Relaxed structures: YSc2InN4

In YSc2InN4, one Y atom in 4 was replaced by Ca or Zr. All runs used one cell of 32 atoms, in which the atoms and the lattice relaxed.

Ca substituting for Y in YSc2InN4 (I-4m2), 1 in 4, relaxed in PBEsol (VASP):
{"group": "I-42m", "cell": {"a": 6.531, "c": 18.523}, "sites": [["Ca", "2a", 0, 0, 0], ["In", "8i", 0.2486, 0.2486, 0.1229], ["N", "4e", 0, 0, 0.1315], ["N", "4e", 0, 0, 0.3708], ["N", "8h", 0, 0.5, 0.1208], ["N", "8i", 0.2473, 0.2473, 0.4938], ["N", "8i", 0.2499, 0.2499, 0.2559], ["Sc", "4c", 0, 0.5, 0], ["Sc", "4e", 0, 0, 0.2507], ["Sc", "8i", 0.2477, 0.2477, 0.876], ["Y", "2b", 0, 0, 0.5], ["Y", "4d", 0, 0.5, 0.25]]}

Zr substituting for Y in YSc2InN4 (I-4m2), 1 in 4, relaxed in PBEsol (VASP):
{"group": "I-42m", "cell": {"a": 6.508, "c": 18.435}, "sites": [["In", "8i", 0.2492, 0.2492, 0.6261], ["N", "4e", 0, 0, 0.1234], ["N", "4e", 0, 0, 0.3715], ["N", "8h", 0, 0.5, 0.1206], ["N", "8i", 0.2426, 0.2426, 0.9956], ["N", "8i", 0.2493, 0.2493, 0.7563], ["Sc", "4c", 0, 0.5, 0], ["Sc", "4e", 0, 0, 0.2506], ["Sc", "8i", 0.2484, 0.2484, 0.8752], ["Y", "2b", 0, 0, 0.5], ["Y", "4d", 0, 0.5, 0.25], ["Zr", "2a", 0, 0, 0]]}
